BaMgAgBi (F-43m)

BaMgAgBi was modelled from BaCaAgBi (F-43m) by replacing Ca by Mg.

Structure relaxed by r2SCAN in the program VASP. Relaxed separately: PBEsol (VASP), the machine-learned potential MACE-MPA-0 and TM (VASP).

Computing times, on virtual CPUs of a shared Intel Xeon server
Method | k-points | One run
r2SCAN (VASP) | 8×8×8 | not given
r2SCAN (GPAW) | 8×8×8 | 1.9 min on 2 CPUs
PBEsol (VASP) | 8×8×8 | not given
TM (VASP) | 8×8×8 | not given
MACE-MPA-0 | n/a | under 1 s on 1 CPU
One run is the wall time to compute the 4-atom cell from scratch, at fixed geometry with those k-points, plus any analysis of its bands, orbitals and charges, which differs between methods.

A machine-learned potential finds that this structure, once disturbed, distorts and gains at least 72 meV per atom. The Fermi velocity is from interpolated bands, which at times puts it 10 to 20% too low. TM is Tao and Mo's meta-GGA, which comes from an expansion of the density matrix. The density of states is a broadened average over interpolated bands, and can be 20% or more from the value at the Fermi level itself.

data_BaMgAgBi
_symmetry_space_group_name_H-M 'F-43m'
_symmetry_Int_Tables_number 216
_cell_length_a 7.819
_cell_length_b 7.819
_cell_length_c 7.819
_cell_angle_alpha 90
_cell_angle_beta 90
_cell_angle_gamma 90
loop_
_atom_site_label
_atom_site_fract_x
_atom_site_fract_y
_atom_site_fract_z
Mg1 0 0 0.5
Ag1 0.25 0.25 0.25
Ba1 0 0 0
Bi1 0.25 0.25 0.75

Property | r2SCAN | PBEsol | MACE-MPA-0 | TM
Formation energy (eV/atom) | −0.337 | −0.323 | −0.305 | −0.273
Volume per atom (Å³) | 29.88 | 28.46 | 30.23 | 28.66
Bulk modulus (GPa) | n/a | 39 | n/a | n/a
Density of states at E_F (states/eV per atom) | 0.16 | 0.21 | n/a | 0.22
Shear modulus (GPa) | n/a | 7 | n/a | n/a
Debye temperature from elasticity (K) | n/a | 108 | n/a | n/a
Highest phonon at Γ (cm⁻¹) | n/a | 128 | 120 | n/a
Mean Fermi velocity (10⁵ m/s) | 5.0 | 5.3 | n/a | 5.2

It has no band gap in r2SCAN.

At 0 K, PBEsol finds no imaginary vibration at the zone centre, though MACE-MPA-0 finds almost no stiffness against one strain.